Computed properties of AgCuIn2S2Te2 (C2)

AgCuIn2S2Te2 was derived from AgCuIn2Se2Te2 (C2) by replacing Se by S.

r2SCAN: meta-GGA DFT, gave the structure
HSE06: hybrid DFT, relaxed for itself
PBEsol: plane-wave DFT, relaxed for itself

Computing times, on virtual CPUs of a shared Intel Xeon server
Method | k-points | One run
r2SCAN | 5×5×6 | 2.7 min on 2 CPUs
PBEsol | 5×5×6 | 3.1 min on 1 CPU
r2SCAN0 | 3×3×3 | 3.1 min on 2 CPUs
HSE06 | 3×3×3 | 2.9 min on 1 CPU
One run is the wall time to compute the 8-atom cell from scratch, at fixed geometry with those k-points, plus any analysis of its bands, orbitals and charges, which differs between methods. Semilocal runs correct the energies, forces and stresses of r2SCAN0 and HSE06 for a coarse k-mesh, and a single run's time leaves them out.

Spin-orbit coupling is left out of the properties listed below, though the crystal holds Te. The formation energy's elemental references include the S8 molecule. The HSE06 k-mesh is coarse, which can put its gap about 0.05 eV off.

Property | Method and value
Band gap (eV) | r2SCAN gives 0.34, HSE06 gives 0.96, PBEsol gives 0.00
Formation energy (eV/atom) | r2SCAN gives −0.456, HSE06 gives −0.470, PBEsol gives −0.311
Volume per atom (Å³) | r2SCAN gives 27.18, HSE06 gives 27.42, PBEsol gives 26.43
Bulk modulus (GPa) | PBEsol gives 56
Harmonic-mean electron mass (m_e) | r2SCAN gives 0.064, HSE06 gives 0.113
Harmonic-mean hole mass (m_e) | r2SCAN gives 0.17, HSE06 gives 0.25

In r2SCAN the gap is direct; the valence edge is mainly Te p, Cu d and S p. r2SCAN0 typically makes a semiconductor's gap 0.7 eV too wide. The hybrid r2SCAN0 in a DFT program disagrees on the band gap, giving 1.91 eV.

At 0 K, r2SCAN finds no imaginary vibration at the zone centre.

Monoclinic, C2 (No. 5), with a = 8.401 Å, b = 12.008 Å, c = 5.999 Å, β = 134.1°
Cu 2b (0, 0.2124, 1/2)
S 4c (0.252, 0.1196, 0.520)
Ag 2a (0, 0.0170, 0)
In 2a (0, 0.4988, 0), 2b (0, 0.7328, 1/2)
Te 4c (0.264, 0.8559, 0.045)